Orthorhombic HgZn4S4Te from first principles

This crystal was modelled from PbCd4S4Te (Imm2; itself made from Cd5S4Te by substitution) by replacing Cd by Zn, then replacing Pb by Hg.

Structure relaxed by HSE06 in the program VASP. Also run on that structure: TASK (VASP). Relaxed separately: r2SCAN (VASP) and the machine-learned potential PET-OMat-S.

Computing times, on virtual CPUs of a shared Intel Xeon server
Method | k-points | One run
HSE06 (VASP) | 3×3×3 | 7.5 min on 16 CPUs
r2SCAN (VASP) | 7×7×7 | 2.6 min on 12 CPUs
TASK (VASP) | 7×7×7 | 10 min on 6 CPUs
PET-OMat-S | n/a | under 1 s on 1 CPU
One run is the wall time to compute the 10-atom cell from scratch, at fixed geometry with those k-points, plus any analysis of its bands, orbitals and charges, which differs between methods. Semilocal runs correct the energies, forces and stresses of HSE06 (VASP) for a coarse k-mesh, and a single run's time leaves them out.

Spin-orbit coupling is left out of the properties listed below, though the crystal holds Hg and Te. The formation energy's elemental references include the S8 molecule. TASK is a meta-GGA for band gaps, whose exchange depends strongly on the kinetic energy density, with LDA correlation. The HSE06 k-mesh is coarse, which can put its gap about 0.1 eV off.

The crystal is orthorhombic (Imm2). Its primitive cell in fractional coordinates:
a, b, c = 4.014, 3.985, 14.442 Å; α, β, γ = 97.93°, 82.01°, 90°
S 0.6339 0.8661 0.7322
S 0.0435 0.4565 0.9129
S 0.4528 0.0472 0.0944
S 0.8619 0.6381 0.2762
Zn 0.8159 0.184 0.3681
Zn 0.5888 0.4112 0.8224
Zn 0.9981 0.0019 0.0038
Zn 0.4074 0.5926 0.1852
Te 0.2578 0.2422 0.4844
Hg 0.1898 0.8102 0.6203

Method | Band gap (eV) | Formation energy (eV/atom) | Volume per atom (Å³)
HSE06 | 0.97 | −0.718 | 22.65
r2SCAN | 0.48 | −0.727 | 22.35
PET-OMat-S | n/a | −0.599 | 23.09
TASK | 1.19 | n/a | n/a

In HSE06 the gap is indirect; the conduction edge is mainly S s, Zn s and Hg s. PBEsol in the program VASP disagrees on the band gap, giving 0.06 eV. Local-orbital LDA in the program SIESTA disagrees on the band gap, giving 0.12 eV.

At 0 K, PET-OMat-S finds a vibration that is very soft or unstable.